Relaxed structures: GeO2

In GeO2, one O atom in 16 was replaced by H or N. All runs used one cell of 24 atoms, in which the atoms and the lattice relaxed.

GeO2 (Pbcn), relaxed in LDA (CP2K):
{"group": "Pbcn", "cell": {"a": 4.264, "b": 5.287, "c": 4.734}, "sites": [["Ge", "4c", 0, 0.159, 0.25], ["O", "8d", 0.2328, 0.1117, 0.9216]]}

H substituting for O in GeO2 (Pbcn), 1 in 16, relaxed in r2SCAN (VASP):
24
Lattice="-4.3765 0.0683 -4.8066 4.3477 0.0059 -4.7806 4.401 -5.4199 0.0545" pbc="T T T"
Ge 2.172 -3.493 -8.365
Ge -0.013 -0.792 -8.392
O 1.147 -2.029 -7.558
O 5.353 -4.783 -7.481
O 3.153 -3.261 -6.813
O -1.07 -0.572 -6.823
Ge 2.167 -1.834 -5.981
Ge 4.356 -4.527 -5.934
O 1.148 -3.269 -5.158
O -3.323 -0.515 -5.183
O 5.583 -3.278 -5.111
O 1.001 -0.615 -5.13
H 3.283 -4.537 -4.457
O 3.2 -2.053 -4.412
O -1.149 -1.962 -4.365
O 7.739 -4.789 -4.349
Ge 2.206 -3.578 -3.555
Ge 0.149 -0.98 -3.52
O 5.309 -4.79 -2.807
O 1.218 -2.157 -2.71
O -0.988 -0.599 -2.047
O 3.223 -3.319 -1.945
Ge 4.367 -4.558 -1.152
Ge 2.235 -1.859 -1.14

H substituting for O in GeO2 (Pbcn), 1 in 16, relaxed in PBEsol (VASP):
24
Lattice="-4.3848 0.067 -4.8182 4.358 0.0062 -4.794 4.4093 -5.4326 0.0531" pbc="T T T"
Ge 2.179 -3.507 -8.388
Ge -0.01 -0.8 -8.416
O 1.147 -2.042 -7.575
O 5.371 -4.802 -7.502
O 3.164 -3.266 -6.831
O -1.074 -0.564 -6.843
Ge 4.369 -4.536 -5.954
Ge 2.172 -1.834 -5.998
O 1.147 -3.27 -5.167
O -3.322 -0.508 -5.192
O 5.591 -3.28 -5.124
O 1.003 -0.607 -5.143
H 3.293 -4.565 -4.465
O 7.754 -4.807 -4.366
O 3.209 -2.065 -4.426
O -1.15 -1.975 -4.378
Ge 2.211 -3.591 -3.567
Ge 0.147 -0.984 -3.53
O 5.319 -4.803 -2.816
O 1.217 -2.169 -2.715
O -0.992 -0.594 -2.056
O 3.23 -3.322 -1.956
Ge 4.376 -4.564 -1.158
Ge 2.24 -1.858 -1.145

H substituting for O in GeO2 (Pbcn), 1 in 16, relaxed in LDA (CP2K):
24
Lattice="-4.3204 0.0695 -4.7576 4.298 0.0073 -4.7372 4.3477 -5.3742 0.0531" pbc="T T T"
Ge 2.15 -3.467 -8.286
Ge -0.007 -0.791 -8.312
O 1.133 -2.018 -7.481
O 5.293 -4.752 -7.401
O 3.12 -3.223 -6.755
O -1.064 -0.556 -6.763
Ge 4.304 -4.483 -5.875
Ge 2.145 -1.813 -5.924
O 1.131 -3.231 -5.104
O 5.519 -3.239 -5.061
O 0.999 -0.602 -5.075
O -3.268 -0.496 -5.122
H 3.248 -4.502 -4.421
O 3.171 -2.043 -4.377
O 7.646 -4.753 -4.315
O -1.128 -1.947 -4.324
Ge 2.179 -3.56 -3.518
Ge 0.154 -0.977 -3.487
O 5.244 -4.753 -2.783
O 1.199 -2.147 -2.68
O -0.975 -0.585 -2.032
O 3.188 -3.283 -1.93
Ge 4.312 -4.511 -1.143
Ge 2.211 -1.835 -1.13

N substituting for O in GeO2 (Pbcn), 1 in 16, spin-polarized, relaxed in r2SCAN (VASP):
24
Lattice="-4.301 0.0064 -4.7898 4.3288 -0.0051 -4.8149 4.3221 -5.3653 -0.0118" pbc="T T T"
Ge 2.188 -3.521 -8.416
Ge 0.024 -0.841 -8.403
O 5.328 -4.755 -7.588
O 1.186 -2.062 -7.599
O 3.174 -3.287 -6.845
O -0.996 -0.613 -6.826
Ge 4.334 -4.526 -6.026
Ge 2.18 -1.839 -6.01
O 1.165 -3.282 -5.196
O 5.49 -3.29 -5.204
O -3.244 -0.573 -5.157
O 1.034 -0.627 -5.196
N 3.339 -4.756 -4.406
O 7.653 -4.763 -4.443
O -1.137 -2.091 -4.422
O 3.181 -2.072 -4.426
Ge 2.147 -3.513 -3.599
Ge 0.008 -0.863 -3.609
O 5.303 -4.735 -2.82
O 1.163 -2.073 -2.786
O 3.159 -3.289 -2.017
O -0.964 -0.629 -1.987
Ge 4.315 -4.52 -1.213
Ge 2.168 -1.849 -1.206

N substituting for O in GeO2 (Pbcn), 1 in 16, spin-polarized, relaxed in PBEsol (VASP):
24
Lattice="-4.301 0.0057 -4.7983 4.3359 -0.0033 -4.8298 4.3241 -5.3818 -0.0144" pbc="T T T"
Ge 2.196 -3.532 -8.44
Ge 0.03 -0.844 -8.42
O 5.338 -4.775 -7.601
O 1.19 -2.071 -7.616
O 3.181 -3.289 -6.867
O -1.001 -0.607 -6.848
Ge 4.333 -4.535 -6.035
Ge 2.186 -1.838 -6.023
O 1.168 -3.286 -5.207
O 5.495 -3.291 -5.22
O -3.229 -0.561 -5.16
O 1.04 -0.624 -5.207
O 7.658 -4.784 -4.463
N 3.34 -4.783 -4.418
O -1.131 -2.11 -4.438
O 3.193 -2.084 -4.442
Ge 2.156 -3.537 -3.61
Ge 0.005 -0.87 -3.622
O 5.306 -4.749 -2.832
O 1.163 -2.087 -2.794
O 3.166 -3.292 -2.026
O -0.959 -0.627 -1.99
Ge 4.316 -4.527 -1.218
Ge 2.169 -1.852 -1.215

N substituting for O in GeO2 (Pbcn), 1 in 16, spin-polarized, relaxed in LDA (CP2K):
24
Lattice="-4.2355 0.0052 -4.7399 4.2725 -0.004 -4.7733 4.2596 -5.3234 -0.016" pbc="T T T"
Ge 2.167 -3.494 -8.34
Ge 0.031 -0.837 -8.317
O 5.261 -4.725 -7.509
O 1.174 -2.05 -7.523
O 3.137 -3.252 -6.787
O -0.987 -0.6 -6.768
Ge 4.268 -4.486 -5.962
Ge 2.155 -1.817 -5.951
O 5.413 -3.255 -5.158
O 1.151 -3.249 -5.144
O -3.177 -0.555 -5.097
O 1.027 -0.617 -5.144
N 3.288 -4.734 -4.369
O 7.545 -4.733 -4.414
O -1.112 -2.09 -4.387
O 3.149 -2.062 -4.392
Ge 2.127 -3.504 -3.568
Ge 0.002 -0.859 -3.581
O 5.23 -4.699 -2.799
O 1.145 -2.066 -2.761
O 3.121 -3.255 -2.005
O -0.945 -0.619 -1.966
Ge 4.252 -4.475 -1.205
Ge 2.136 -1.833 -1.204
